Monoclinic ScCr2Ge2 from first principles

The starting structure is that of ScFe2Si2 (Pma2), with Fe replaced by Cr, and Si replaced by Ge.

VASP relaxed the atoms and the lattice in PBE, with PBE PAW potentials (Sc_sv, Cr_pv, Ge_d), a 520 eV cutoff, Gaussian smearing of 0.1 eV and 5×4×4 k-points along the computed cell's own vectors. The spins are collinear and spin–orbit coupling is left out, so no moment has an orbital part. An atom's moment is the part within a sphere round it, so the atoms' moments needn't add up to the cell's. In a test, such moments on V to Ni lay typically 0.2 to 0.4 μB from measured ordered moments. In a test, a search of spin orders like the one below ended with antiparallel spins for three in four known antiferromagnets, and with parallel ones for seven in eight ferromagnets.

Computing times, on virtual CPUs of a shared server
Method | k-points | Work | Runs | Total CPU time
PBE (VASP) | 5×4×4 | 1 cell of 20 atoms, relaxed | 10 | 14 h
A total includes any relaxation, mostly from another method's geometry, and further runs for band edges, spin states, other properties or references, whose cells and meshes can differ.

The relaxed crystal lies within 0.1 Å of the higher symmetry Pbcm. In a test of crystals so near a higher symmetry, about one in twenty had stopped over 1 meV per atom short of its minimum. The PBE formation energy is against the pure elements, each relaxed by the same method, and has no fitted corrections. In a test on known compounds, such values lay typically 0.05 eV per atom from measured enthalpies, and over 0.18 in one case of ten. It doesn't show whether the crystal is stable against other compounds.

The crystal is monoclinic (P2/c). Its 20-atom cell in JSON:
{"lattice_angstrom": [[5.2669, -0.0115, 0.0], [-0.0167, 7.6193, 0.0], [0.0, 0.0, 7.8535]], "species": ["Sc", "Sc", "Sc", "Sc", "Cr", "Cr", "Cr", "Cr", "Cr", "Cr", "Cr", "Cr", "Ge", "Ge", "Ge", "Ge", "Ge", "Ge", "Ge", "Ge"], "fractional": [[0.2484, 0.6401, 0.2598], [0.7516, 0.8599, 0.7402], [0.2484, 0.1401, 0.7402], [0.7516, 0.3599, 0.2598], [0.2515, 0.2563, 0.1159], [0.7485, 0.2437, 0.8841], [0.2515, 0.7563, 0.8841], [0.7485, 0.7437, 0.1159], [0.5, 0.5, 0.6369], [0.0, 0.0, 0.3646], [0.5, 0.0, 0.3631], [0.0, 0.5, 0.6354], [0.2426, 0.3042, 0.42], [0.7574, 0.1958, 0.58], [0.2426, 0.8042, 0.58], [0.7574, 0.6958, 0.42], [0.5, 0.5, 0.9678], [0.0, 0.0, 0.0337], [0.5, 0.0, 0.0322], [0.0, 0.5, 0.9663]]}

Spin moments in μB, in the same order of atoms:
PBE: −0.04 0.04 0.04 −0.04 1.95 −1.95 −1.95 1.95 2.58 2.07 −2.58 −2.07 −0.02 0.02 0.02 −0.02 −0.02 −0.03 0.02 0.03

Net spin moment of the 20-atom cell: PBE gives 0.00 μB
Formation energy: PBE gives −0.250 eV/atom
Volume: PBE gives 15.76 Å³ per atom

In PBE the state given has antiparallel spins that cancel, and no gap or one of under 0.1 eV. Its spins started with sizes of 3 μB on Cr. The crystal was first relaxed from a start with parallel spins, and two other patterns of signs were then tried at that geometry. The lower lay 62 meV per atom of Cr below the first state, so it was relaxed in its turn and is the one given. The first had parallel spins, with a net moment of 9.84 μB for this cell. An order that wasn't tried may lie lower. The relaxation kept the symmetry of the atoms and their starting spins. Any distortions of under 0.02 Å were then averaged out. The crystal started in the space group Pma2 and ended in P2/c. That change may belong to this one state at 0 K, and need not be seen in a sample.